Relaxed structures: TaNb5N6

Biaxial strain was applied to TaNb5N6 in the (001) plane. Positive strain is tensile. Indices refer to the conventional cell of the ordered crystal (Cm). On the hexagonal axes of the simpler crystal in which Nb and Ta aren't told apart, (001) is of the type {10-11}. The atoms and the rest of the lattice relaxed, so that the only stress is the imposed one.

TaNb5N6 (Cm), -1.5% biaxial strain in the (001) plane, relaxed in PBE (Quantum ESPRESSO):
{"group": "Cm", "cell": {"a": 12.1, "b": 2.936, "c": 7.646, "beta": 111.85}, "sites": [["N", "2a", 0.1667, 0.5, 0.3335], ["N", "2a", 0.1682, 0, 0.8346], ["N", "2a", 0.3324, 0.5, 0.165], ["N", "2a", 0.3338, 0, 0.6686], ["N", "2a", 0.4992, 0.5, 0.9984], ["N", "2a", 0.4998, 0, 0.4998], ["Nb", "2a", 0.028, 0.5, 0.8044], ["Nb", "2a", 0.1388, 0, 0.5276], ["Nb", "2a", 0.1934, 0, 0.1387], ["Nb", "2a", 0.3608, 0.5, 0.4714], ["Nb", "2a", 0.4724, 0, 0.1951], ["Ta", "2a", 0.3066, 0.5, 0.8627]]}

TaNb5N6 (Cm), +1.5% biaxial strain in the (001) plane, relaxed in PBE (Quantum ESPRESSO):
{"group": "Cm", "cell": {"a": 12.468, "b": 3.026, "c": 7.55, "beta": 112.83}, "sites": [["N", "2a", 0.1667, 0.5, 0.3334], ["N", "2a", 0.1684, 0, 0.8347], ["N", "2a", 0.3324, 0.5, 0.1651], ["N", "2a", 0.3338, 0, 0.6688], ["N", "2a", 0.4989, 0.5, 0.9982], ["N", "2a", 0.4999, 0, 0.4999], ["Nb", "2a", 0.0285, 0.5, 0.8056], ["Nb", "2a", 0.1382, 0, 0.5263], ["Nb", "2a", 0.194, 0, 0.14], ["Nb", "2a", 0.3615, 0.5, 0.4725], ["Nb", "2a", 0.4719, 0, 0.194], ["Ta", "2a", 0.3059, 0.5, 0.8614]]}

TaNb5N6 (Cm), +3% biaxial strain in the (001) plane, relaxed in PBE (Quantum ESPRESSO):
{"group": "Cm", "cell": {"a": 12.653, "b": 3.07, "c": 7.505, "beta": 113.24}, "sites": [["N", "2a", 0.1667, 0.5, 0.3333], ["N", "2a", 0.1686, 0, 0.8347], ["N", "2a", 0.3324, 0.5, 0.1651], ["N", "2a", 0.3338, 0, 0.6689], ["N", "2a", 0.4987, 0.5, 0.9981], ["N", "2a", 0.4999, 0, 0.4999], ["Nb", "2a", 0.0285, 0.5, 0.8062], ["Nb", "2a", 0.138, 0, 0.5257], ["Nb", "2a", 0.1942, 0, 0.1405], ["Nb", "2a", 0.3617, 0.5, 0.473], ["Nb", "2a", 0.4718, 0, 0.1936], ["Ta", "2a", 0.3057, 0.5, 0.8609]]}

TaNb5N6 (Cm), +3% biaxial strain in the (001) plane, other dimensions held, relaxed in PBE (Quantum ESPRESSO):
{"group": "Cm", "cell": {"a": 12.653, "b": 3.07, "c": 7.629, "beta": 112.97}, "sites": [["N", "2a", 0.1667, 0.5, 0.3333], ["N", "2a", 0.1687, 0, 0.8349], ["N", "2a", 0.3323, 0.5, 0.1648], ["N", "2a", 0.3339, 0, 0.6692], ["N", "2a", 0.4987, 0.5, 0.998], ["N", "2a", 0.4999, 0, 0.4999], ["Nb", "2a", 0.0283, 0.5, 0.8053], ["Nb", "2a", 0.1383, 0, 0.5265], ["Nb", "2a", 0.1939, 0, 0.1398], ["Nb", "2a", 0.3613, 0.5, 0.4723], ["Nb", "2a", 0.4721, 0, 0.1942], ["Ta", "2a", 0.3061, 0.5, 0.8618]]}
